Relaxed structures: CrCl3

In a sheet of CrCl3, a fraction x of the Cr atoms was replaced by Ti. Every composition used one cell of 8 atoms with 2 of these sites, and the atoms and the in-plane lattice relaxed.

A sheet of CrCl3, spin-polarized, relaxed in SOGGA (VASP):
8
Lattice="5.9019 0 0 -2.9509 5.1112 0 0 0 15.659" pbc="T T F"
Cl 3.802 0 6.512
Cl 1.05 1.818 6.512
Cl -1.901 3.293 6.512
Cr 2.951 1.704 7.829
Cr 0 3.407 7.829
Cl 2.1 0 9.147
Cl -1.05 1.818 9.147
Cl 1.901 3.293 9.147

A sheet of CrCl3, spin-polarized, relaxed in LDA (VASP):
8
Lattice="5.8166 0 0 -2.9083 5.0373 0 0 0 15.659" pbc="T T F"
Cl 3.767 0 6.52
Cl 1.025 1.775 6.52
Cl -1.884 3.263 6.52
Cr 2.908 1.679 7.829
Cr 0 3.358 7.829
Cl 2.049 0 9.139
Cl -1.025 1.775 9.139
Cl 1.884 3.263 9.139

A sheet of CrCl3, spin-polarized, relaxed in HSEsol (VASP):
8
Lattice="5.9361 0 0 -2.9681 5.1409 0 0 0 15.659" pbc="T T F"
Cl 3.82 0 6.509
Cl 1.058 1.833 6.509
Cl -1.91 3.308 6.509
Cr 2.968 1.714 7.829
Cr 0 3.427 7.829
Cl 2.117 0 9.15
Cl -1.058 1.833 9.15
Cl 1.91 3.308 9.15

A sheet of CrCl3, spin-polarized, relaxed in HSE06 (VASP):
8
Lattice="6.0213 0 0 -3.0107 5.2146 0 0 0 15.659" pbc="T T F"
Cl 3.86 0 6.499
Cl 1.081 1.872 6.499
Cl -1.93 3.343 6.499
Cr 3.011 1.738 7.829
Cr 0 3.476 7.829
Cl 2.161 0 9.16
Cl -1.081 1.872 9.16
Cl 1.93 3.343 9.16

A sheet of CrCl3, spin-polarized, relaxed in AM05 (SIESTA):
8
Lattice="5.9516 0 0 -2.9758 5.1543 0 0 0 15.659" pbc="T T F"
Cl 3.829 0 6.506
Cl 1.061 1.838 6.506
Cl -1.914 3.316 6.506
Cr 2.976 1.718 7.829
Cr 0 3.436 7.829
Cl 2.123 0 9.153
Cl -1.061 1.838 9.153
Cl 1.914 3.316 9.153

A sheet of TiCrCl6, spin-polarized, relaxed in PBEsol (GPAW):
8
Lattice="6.0768 0 0 -3.0384 5.2626 0 0 0 15.7555" pbc="T T F"
Cl 1.083 1.926 6.523
Cl -1.912 3.362 6.523
Cl 0.829 5.237 6.523
Ti 3.038 1.754 7.878
Cr 0 3.508 7.878
Cl -1.083 1.926 9.232
Cl 1.912 3.362 9.232
Cl -0.829 5.237 9.232

A sheet of TiCrCl6, spin-polarized, relaxed in SOGGA (VASP):
8
Lattice="6.0638 0 0 -3.0319 5.2514 0 0 0 15.7555" pbc="T T F"
Cl 1.081 1.924 6.529
Cl -1.906 3.353 6.529
Cl 0.825 5.226 6.529
Ti 3.032 1.75 7.878
Cr 0 3.501 7.878
Cl -1.081 1.924 9.227
Cl 1.906 3.353 9.227
Cl -0.825 5.226 9.227

A sheet of TiCrCl6, spin-polarized, relaxed in LDA (VASP):
8
Lattice="5.9012 0 0 -2.9506 5.1106 0 0 0 15.7555" pbc="T T F"
Cl 1.01 1.803 6.539
Cl -1.894 3.335 6.539
Cl 0.885 5.084 6.539
Ti 2.951 1.704 7.878
Cr 0 3.407 7.878
Cl -1.01 1.803 9.216
Cl 1.894 3.335 9.216
Cl -0.885 5.084 9.216

A sheet of TiCrCl6, spin-polarized, relaxed in r2SCAN (VASP):
8
Lattice="6.1464 0 0 -3.0732 5.3229 0 0 0 15.7555" pbc="T T F"
Cl 1.077 1.947 6.523
Cl -1.926 3.417 6.523
Cl 0.849 5.282 6.523
Ti 3.073 1.774 7.878
Cr 0 3.549 7.878
Cl -1.077 1.947 9.233
Cl 1.926 3.417 9.233
Cl -0.849 5.282 9.233

A sheet of TiCrCl6, spin-polarized, relaxed in HSEsol (VASP):
8
Lattice="6.0833 0 0 -3.0417 5.2683 0 0 0 15.7555" pbc="T T F"
Cl 1.058 1.931 6.535
Cl -1.898 3.386 6.535
Cl 0.84 5.219 6.535
Ti 3.042 1.756 7.878
Cr 0 3.512 7.878
Cl -1.058 1.931 9.221
Cl 1.898 3.386 9.221
Cl -0.84 5.219 9.221

A sheet of TiCrCl6, spin-polarized, relaxed in HSE06 (VASP):
8
Lattice="6.1709 0 0 -3.0854 5.3441 0 0 0 15.7555" pbc="T T F"
Cl 1.082 1.971 6.525
Cl -1.919 3.422 6.525
Cl 0.838 5.295 6.525
Ti 3.085 1.781 7.878
Cr 0 3.563 7.878
Cl -1.082 1.971 9.23
Cl 1.919 3.422 9.23
Cl -0.838 5.295 9.23

A sheet of TiCrCl6, spin-polarized, relaxed in AM05 (SIESTA):
8
Lattice="6.1208 0 0 -3.0604 5.3007 0 0 0 15.7555" pbc="T T F"
Cl 1.106 1.94 6.52
Cl -1.934 3.373 6.52
Cl 0.827 5.289 6.52
Ti 3.06 1.767 7.878
Cr 0 3.534 7.878
Cl -1.106 1.94 9.236
Cl 1.934 3.373 9.236
Cl -0.827 5.289 9.236

A sheet of TiCl3, spin-polarized, relaxed in PBEsol (GPAW):
8
Lattice="5.8985 0 0 -2.9492 5.1082 0 0 0 15.8421" pbc="T T F"
Cl 3.887 0 6.52
Cl 1.006 1.742 6.52
Cl -1.944 3.367 6.52
Ti 2.949 1.703 7.921
Ti 0 3.405 7.921
Cl 2.011 0 9.322
Cl -1.006 1.742 9.322
Cl 1.944 3.367 9.322

A sheet of TiCl3, spin-polarized, relaxed in HSEsol (VASP):
8
Lattice="6.1665 0 0 -3.0833 5.3404 0 0 0 15.8421" pbc="T T F"
Cl 3.933 0 6.547
Cl 1.117 1.934 6.547
Cl -1.966 3.406 6.547
Ti 3.083 1.78 7.921
Ti 0 3.56 7.921
Cl 2.234 0 9.295
Cl -1.117 1.934 9.295
Cl 1.966 3.406 9.295

A sheet of TiCl3, spin-polarized, relaxed in HSE06 (VASP):
8
Lattice="6.2821 0 0 -3.1411 5.4405 0 0 0 15.8421" pbc="T T F"
Cl 3.978 0 6.544
Cl 1.152 1.995 6.544
Cl -1.989 3.445 6.544
Ti 3.141 1.813 7.921
Ti 0 3.627 7.921
Cl 2.304 0 9.298
Cl -1.152 1.995 9.298
Cl 1.989 3.445 9.298

A sheet of TiCl3, spin-polarized, relaxed in AM05 (SIESTA):
8
Lattice="5.9786 0 0 -2.9893 5.1777 0 0 0 15.8421" pbc="T T F"
Cl 3.913 0 6.522
Cl 1.033 1.789 6.522
Cl -1.956 3.389 6.522
Ti 2.989 1.726 7.921
Ti 0 3.452 7.921
Cl 2.066 0 9.32
Cl -1.033 1.789 9.32
Cl 1.956 3.389 9.32
